Computed properties of WBO4 (I-4)

This crystal was modelled from CrBO4 (I-4) by replacing Cr by W.

Structure relaxed by r2SCAN in the program VASP. Relaxed separately: PBEsol (GPAW), the machine-learned potential PET-OMat-S and r2SCAN+rVV10 (VASP).

Computing times, on virtual CPUs of a shared Intel Xeon server
Method | k-points | One run
r2SCAN (VASP) | 11×11×11 | not given
PBEsol (GPAW) | 11×11×11 | 4.6 min on 6 CPUs
r2SCAN-L (VASP) | 11×11×11 | not given
r2SCAN+rVV10 (VASP) | 11×11×11 | not given
PET-OMat-S | n/a | under 1 s on 1 CPU
One run is the wall time to compute the 6-atom cell from scratch, at fixed geometry with those k-points, plus any analysis of its bands, orbitals and charges, which differs between methods.

The cell's proportions changed by 46% as it relaxed. Optical values are for the mean permittivity over polarisations, from direct transitions, broadened by 0.1 eV or more, and lack excitons, local fields and phonons. They have a k-mesh of their own (18×18×18), which can leave them a few per cent off. In tests on transparent crystals, the index at 589 nm was typically 11% too high in PBEsol and 6% too high in r2SCAN. In tests on known crystals, the index and extinction at 193 nm were typically 0.1 off, and at times 0.6. The density of states is a broadened average over interpolated bands, and can be 20% or more from the value at the Fermi level itself.

The crystal is tetragonal (I-4). Its primitive cell in POSCAR format:
WBO4
1.0
-2.7633 2.7633 3.0892
2.7633 -2.7633 3.0892
2.7633 2.7633 -3.0892
B O W
1 4 1
Direct
0.25 0.75 0.5
0.0399 0.4093 0.2287
0.5907 0.8194 0.6305
0.1806 0.8112 0.7713
0.1888 0.9601 0.3695
0 0 0

Formation energy (eV/atom): r2SCAN gives −2.041, PBEsol gives −1.945, r2SCAN+rVV10 gives −2.042
Volume per atom (Å³): r2SCAN gives 15.73, PBEsol gives 16.44, PET-OMat-S gives 15.73, r2SCAN+rVV10 gives 14.74
Reflectance at 589 nm (%): r2SCAN gives 7.6, PBEsol gives 7.5
Refractive index at 589 nm: r2SCAN gives 1.75, PBEsol gives 1.75
Extinction coefficient at 193 nm: r2SCAN gives 0.93, PBEsol gives 1.02
Bulk modulus (GPa): PET-OMat-S gives 20
Density of states at E_F (states/eV per atom): r2SCAN gives 0.69, PBEsol gives 0.67, r2SCAN+rVV10 gives 0.71

It has no band gap in r2SCAN, and the states at the Fermi level are mainly W d and O p.

At 0 K, PET-OMat-S finds no imaginary vibration in a supercell of 48 atoms.